Relaxed structures: AuVF6

A uniaxial stress strained AuVF6 along [0001]. Positive strain is tensile. Indices refer to the conventional cell of the ordered crystal (R-3). The atoms and the rest of the lattice relaxed, so that the only stress is the imposed one.

AuVF6 (R-3), unstable to distortion according to a learned potential, relaxed in HSE06 (VASP):
{"group": "R-3", "cell": {"a": 5.46, "c": 15.016}, "sites": [["Au", "3a", 0, 0, 0], ["F", "18f", 0.0084, 0.2703, 0.5686], ["V", "3b", 0, 0, 0.5]]}

AuVF6 (R-3), unstable to distortion according to a learned potential, relaxed in PBEsol (GPAW):
{"group": "R-3", "cell": {"a": 5.198, "c": 14.468}, "sites": [["Au", "3a", 0, 0, 0], ["F", "18f", 0.0149, 0.7237, 0.4275], ["V", "3b", 0, 0, 0.5]]}

AuVF6 (R-3), unstable to distortion according to a learned potential, relaxed in PBEsol+U (SIESTA):
{"group": "R-3", "cell": {"a": 5.06, "c": 14.091}, "sites": [["Au", "3a", 0, 0, 0], ["F", "18f", 0.0194, 0.6161, 0.0926], ["V", "3b", 0, 0, 0.5]]}

AuVF6 (R-3), +1% uniaxial strain along [0001], relaxed in HSE06 (VASP):
{"group": "R-3", "cell": {"a": 5.452, "c": 15.112}, "sites": [["Au", "3a", 0, 0, 0], ["F", "18f", 0.01, 0.2715, 0.5682], ["V", "3b", 0, 0, 0.5]]}

AuVF6 (R-3), +1% uniaxial strain along [0001], relaxed in PBEsol (GPAW):
{"group": "R-3", "cell": {"a": 5.173, "c": 14.613}, "sites": [["Au", "3a", 0, 0, 0], ["F", "18f", 0.0143, 0.7221, 0.4281], ["V", "3b", 0, 0, 0.5]]}

AuVF6 (R-3), +1% uniaxial strain along [0001], relaxed in r2SCAN (VASP):
{"group": "R-3", "cell": {"a": 5.095, "c": 14.627}, "sites": [["Au", "3a", 0, 0, 0], ["F", "18f", 0.0281, 0.7265, 0.4283], ["V", "3b", 0, 0, 0.5]]}

AuVF6 (R-3), +1% uniaxial strain along [0001], relaxed in PBEsol+U (SIESTA):
{"group": "R-3", "cell": {"a": 5.039, "c": 14.24}, "sites": [["Au", "3a", 0, 0, 0], ["F", "18f", 0.0188, 0.4021, 0.0932], ["V", "3b", 0, 0, 0.5]]}

AuVF6 (R-3), +2% uniaxial strain along [0001], relaxed in PBEsol (GPAW):
{"group": "R-3", "cell": {"a": 5.155, "c": 14.758}, "sites": [["Au", "3a", 0, 0, 0], ["F", "18f", 0.0129, 0.7205, 0.4288], ["V", "3b", 0, 0, 0.5]]}

AuVF6 (R-3), +2% uniaxial strain along [0001], relaxed in r2SCAN (VASP):
{"group": "R-3", "cell": {"a": 5.076, "c": 14.771}, "sites": [["Au", "3a", 0, 0, 0], ["F", "18f", 0.0264, 0.3018, 0.4289], ["V", "3b", 0, 0, 0.5]]}

AuVF6 (R-3), +2% uniaxial strain along [0001], relaxed in PBEsol+U (SIESTA):
{"group": "R-3", "cell": {"a": 5.024, "c": 14.381}, "sites": [["Au", "3a", 0, 0, 0], ["F", "18f", 0.0188, 0.4004, 0.0937], ["V", "3b", 0, 0, 0.5]]}

AuVF6 (R-3), +3% uniaxial strain along [0001], relaxed in HSE06 (VASP):
{"group": "R-3", "cell": {"a": 5.405, "c": 15.411}, "sites": [["Au", "3a", 0, 0, 0], ["F", "18f", 0.0129, 0.7379, 0.567], ["V", "3b", 0, 0, 0.5]]}

AuVF6 (R-3), +3% uniaxial strain along [0001], relaxed in PBEsol (GPAW):
{"group": "R-3", "cell": {"a": 5.137, "c": 14.903}, "sites": [["Au", "3a", 0, 0, 0], ["F", "18f", 0.0108, 0.7185, 0.4294], ["V", "3b", 0, 0, 0.5]]}

AuVF6 (R-3), +3% uniaxial strain along [0001], relaxed in r2SCAN (VASP):
{"group": "R-3", "cell": {"a": 5.057, "c": 14.916}, "sites": [["Au", "3a", 0, 0, 0], ["F", "18f", 0.0247, 0.3019, 0.4295], ["V", "3b", 0, 0, 0.5]]}

AuVF6 (R-3), +3% uniaxial strain along [0001], relaxed in PBEsol+U (SIESTA):
{"group": "R-3", "cell": {"a": 5.006, "c": 14.522}, "sites": [["Au", "3a", 0, 0, 0], ["F", "18f", 0.0184, 0.6197, 0.0943], ["V", "3b", 0, 0, 0.5]]}

AuVF6 (R-3), +3% uniaxial strain along [0001], other dimensions held, relaxed in HSE06 (VASP):
{"group": "R-3", "cell": {"a": 5.486, "c": 15.411}, "sites": [["Au", "3a", 0, 0, 0], ["F", "18f", 0.0233, 0.2758, 0.5669], ["V", "3b", 0, 0, 0.5]]}

AuVF6 (R-3), +3% uniaxial strain along [0001], other dimensions held, relaxed in PBEsol (GPAW):
{"group": "R-3", "cell": {"a": 5.198, "c": 14.903}, "sites": [["Au", "3a", 0, 0, 0], ["F", "18f", 0.0045, 0.7185, 0.4295], ["V", "3b", 0, 0, 0.5]]}

AuVF6 (R-3), +3% uniaxial strain along [0001], other dimensions held, relaxed in r2SCAN (VASP):
{"group": "R-3", "cell": {"a": 5.115, "c": 14.916}, "sites": [["Au", "3a", 0, 0, 0], ["F", "18f", 0.0191, 0.2963, 0.4296], ["V", "3b", 0, 0, 0.5]]}

AuVF6 (R-3), +3% uniaxial strain along [0001], other dimensions held, relaxed in PBEsol+U (SIESTA):
{"group": "R-3", "cell": {"a": 5.06, "c": 14.522}, "sites": [["Au", "3a", 0, 0, 0], ["F", "18f", 0.0226, 0.3995, 0.0943], ["V", "3b", 0, 0, 0.5]]}
